AgMgAsS3 (Cc)

This crystal was derived from AgHgAsS3 (Cc) by replacing Hg by Mg.

Structure relaxed by PBE in the program VASP. Relaxed separately: the machine-learned potential MACE-MPA-0.

Computing times, on virtual CPUs of a shared server
Method | k-points | One run
PBE (VASP) | 6×6×5 | 2.4 min on 4 CPUs
MACE-MPA-0 | n/a | under 1 s on 1 CPU
One run is the wall time to compute the 12-atom cell from scratch, at fixed geometry with those k-points, plus any analysis of its bands, orbitals and charges, which differs between methods.

In a related crystal, the harmonic-mean hole mass still moved on a denser k-mesh. The formation energy's elemental references include the S8 molecule. In PBE, the valence edge lies off the points of symmetry and was only roughly located, which at times puts the hole mass 10% or more off.

The crystal is monoclinic (Cc). Its primitive cell in POSCAR format:
AgMgAsS3
1.0
1.3185 -3.0875 -5.6836
1.3185 -3.0875 5.6836
-7.7454 0.0307 0
S As Ag Mg
6 2 2 2
Direct
0.0157 0.7666 0.9359
0.7666 0.0157 0.4359
0.1644 0.7158 0.4692
0.4598 0.4046 0.4056
0.4046 0.4598 0.9056
0.7158 0.1644 0.9692
0.654 0.3833 0.7812
0.3833 0.654 0.2812
0.9798 0.0569 0.7751
0.0569 0.9798 0.2751
0.3279 0.7523 0.8005
0.7523 0.3279 0.3005

Mg has 4 S at 2.46 to 2.53 Å; Ag has 4 S at 2.56 to 2.76 Å; As has 3 S at 2.27 to 2.36 Å.

Property | PBE | MACE-MPA-0
Band gap (eV) | 2.04 | n/a
Formation energy (eV/atom) | −0.529 | −0.529
Volume per atom (Å³) | 22.61 | 23.05
Bulk modulus (GPa) | n/a | 35
Harmonic-mean electron mass (m_e) | 0.543 | n/a
Harmonic-mean hole mass (m_e) | 1.36 | n/a

In PBE the gap is indirect; the conduction edge is mainly As p, S s and Ag s.

At 0 K, MACE-MPA-0 finds no imaginary vibration in a supercell of 48 atoms.